HgCu2SbSe2S2 (Cm)

HgCu2SbSe2S2 was built from AuCu2SbS4 (I-42m) by replacing Au by Hg, then making a 2 + 2 superlattice of S and Se (110) planes (on the ordered crystal's own axes).

How was it computed?
The geometry is from r2SCAN (VASP, 500 eV cutoff) under symmetry constraints. Values from PBEsol (VASP) follow a separate relaxation.

Computing times, on virtual CPUs of a shared Intel Xeon server
Method | k-points | One run
r2SCAN (VASP) | 5×5×4 | 5.1 min on 16 CPUs
PBEsol (VASP) | 5×5×4 | 3.5 min on 6 CPUs
HSE06 (VASP) | 6×6×4 | 1.7 h on 16 CPUs
One run is the wall time to compute the 16-atom cell from scratch, at fixed geometry with those k-points, plus any analysis of its bands, orbitals and charges, which differs between methods. HSE06 (VASP) takes its exact exchange from every second k-point along each axis.

The formation energy's elemental references include the S8 molecule. Optical values are for the mean permittivity over polarisations, from direct transitions, broadened by 0.1 eV or more, and lack excitons, local fields and phonons. They have a k-mesh of their own (8×8×6), which can leave them a few per cent off.

Where are the atoms?
The crystal is monoclinic (Cm). Its primitive cell in extended XYZ format, in Å:
16
Lattice="2.378 -6.6294 -0.1956 -7.0429 0.0419 0.1956 0.2251 -0.1594 -8.0568" pbc="T T T"
Se -2.18 -5.874 -0.186
Se 1.273 -5.847 -5.911
Se 0.152 -2.58 -0.186
Se -3.56 -2.425 -6.028
S 0.348 -2.68 -4.203
S -3.6 -2.396 -2.016
S -2.021 -6.026 -4.203
S 0.917 -5.595 -2.057
Cu -1.012 -6.674 -6.109
Cu -5.695 -3.343 -2.062
Cu 1.294 -3.417 -6.109
Cu -3.402 -0.105 -2.062
Sb -2.36 -3.274 -0.046
Sb -6.803 -0.128 -3.444
Hg 2.427 -6.664 -8.134
Hg -2.099 -3.459 -4.035

What does the calculation predict?
Property | Method and value
Formation energy (eV/atom) | r2SCAN gives −0.207, PBEsol gives −0.156
Volume per atom (Å³) | r2SCAN gives 23.43, PBEsol gives 23.03
Reflectance at 589 nm (%) | r2SCAN gives 35.2, PBEsol gives 37.8
Refractive index at 589 nm | r2SCAN gives 3.27, PBEsol gives 3.26

It has no band gap in r2SCAN, and the states at the Fermi level are mainly Cu d, S p and Se p. It has none in HSE06 either.